Crystal record: In5N2As3 (C2)

In5N2As3 was derived from In5P2As3 (C2; itself made from InAs by substitution) by replacing P by N.

r2SCAN: meta-GGA DFT (VASP), gave the structure
PBEsol: plane-wave DFT (Quantum ESPRESSO), relaxed for itself
PET-OMat-S+D3(BJ): machine-learned potential, relaxed for itself

Computing times, on virtual CPUs of a shared Intel Xeon server
Method | k-points | One run
r2SCAN (VASP) | 5×5×4 | not given
r2SCAN (GPAW) | 5×5×4 | 27 min on 8 CPUs
PBEsol (Quantum ESPRESSO) | 5×5×4 | not given
rSCAN (GPAW) | 5×5×4 | 34 min on 8 CPUs
HSE06 (VASP) | 3×3×2 | not given
PET-OMat-S+D3(BJ) | n/a | under 1 s on 1 CPU
One run is the wall time to compute the 10-atom cell from scratch, at fixed geometry with those k-points, plus any analysis of its bands, orbitals and charges, which differs between methods.

data_In5N2As3
_symmetry_space_group_name_H-M 'C2'
_symmetry_Int_Tables_number 5
_cell_length_a 12.443
_cell_length_b 5.658
_cell_length_c 8.855
_cell_angle_alpha 90
_cell_angle_beta 134.05
_cell_angle_gamma 90
loop_
_atom_site_label
_atom_site_fract_x
_atom_site_fract_y
_atom_site_fract_z
N1 0.1963 0.7979 0.0862
As1 0.0903 0.2986 0.281
As2 0 0.7972 0.5
In1 0.3626 0.0476 0.1539
In2 0 0.9728 0
In3 0.2108 0.0959 0.6342

At 0 K, PET-OMat-S+D3(BJ) finds no imaginary vibration in a supercell of 80 atoms.

Property | Method and value
Formation energy (eV/atom) | r2SCAN gives −0.180, PBEsol gives −0.042, PET-OMat-S+D3(BJ) gives −0.037
Volume per atom (Å³) | r2SCAN gives 22.40, PBEsol gives 22.08, PET-OMat-S+D3(BJ) gives 22.44
Bulk modulus (GPa) | PET-OMat-S+D3(BJ) gives 74

It has no band gap in r2SCAN.